Y8TeSeS8 (P-1)

This crystal was built from Sc4SeS4 (C2/m) by replacing Sc by Y, then replacing 50% of the Se by Te in an ordered pattern.

VASP relaxed the cell in r2SCAN, with PBE PAW potentials (S, Se, Y_sv, Te), a 450 eV cutoff, Gaussian smearing of 0.1 eV. A copy was also relaxed with PBEsol (Quantum ESPRESSO) and the machine-learned potential MACE-MPA-0.

Computing times, on virtual CPUs of a shared AMD EPYC server
Method | k-points | One run
r2SCAN (VASP) | 5×5×4 | not given
PBEsol (Quantum ESPRESSO) | 5×5×4 | 7.9 min on 16 CPUs
MACE-MPA-0 | n/a | under 1 s on 1 CPU
One run is the wall time to compute the 18-atom cell from scratch, at fixed geometry with those k-points, plus any analysis of its bands, orbitals and charges, which differs between methods.

The formation energy's elemental references include the S8 molecule. The density of states is a broadened average over interpolated bands, and can be 20% or more from the value at the Fermi level itself. The k-mesh alone can make changes of about 3% in the density of states, so its trend here is hardly resolved.

Triclinic, P-1 (No. 2), with a = 6.985 Å, b = 7.946 Å, c = 8.875 Å, α = 102.9°, β = 96.4°, γ = 106.6°
S 2i (0.390, 0.299, 0.804), 2i (0.600, 0.199, 0.197), 2i (0.172, 0.890, 0.385), 2i (0.173, 0.391, 0.392)
Y 2i (0.881, 0.053, 0.320), 2i (0.112, 0.454, 0.693), 2i (0.323, 0.849, 0.114), 2i (0.321, 0.370, 0.119)
Te 1a (0, 0, 0)
Se 1c (0, 1/2, 0)

Formation energy (eV/atom): r2SCAN gives −2.241, PBEsol gives −2.028, MACE-MPA-0 gives −1.957
Volume per atom (Å³): r2SCAN gives 25.11, PBEsol gives 24.13, MACE-MPA-0 gives 25.30
Bulk modulus (GPa): MACE-MPA-0 gives 56
Density of states within 0.4 eV of E_F (states/eV per atom): r2SCAN gives 0.36, PBEsol gives 0.35

It has no band gap in r2SCAN, and the states at the Fermi level are mainly Y d.

At 0 K, MACE-MPA-0 finds no imaginary vibration in a supercell of 36 atoms. Its r2SCAN energy of mixing from Y4SeS4 and Y4TeS4 in the C2/m structure is +4 meV/atom.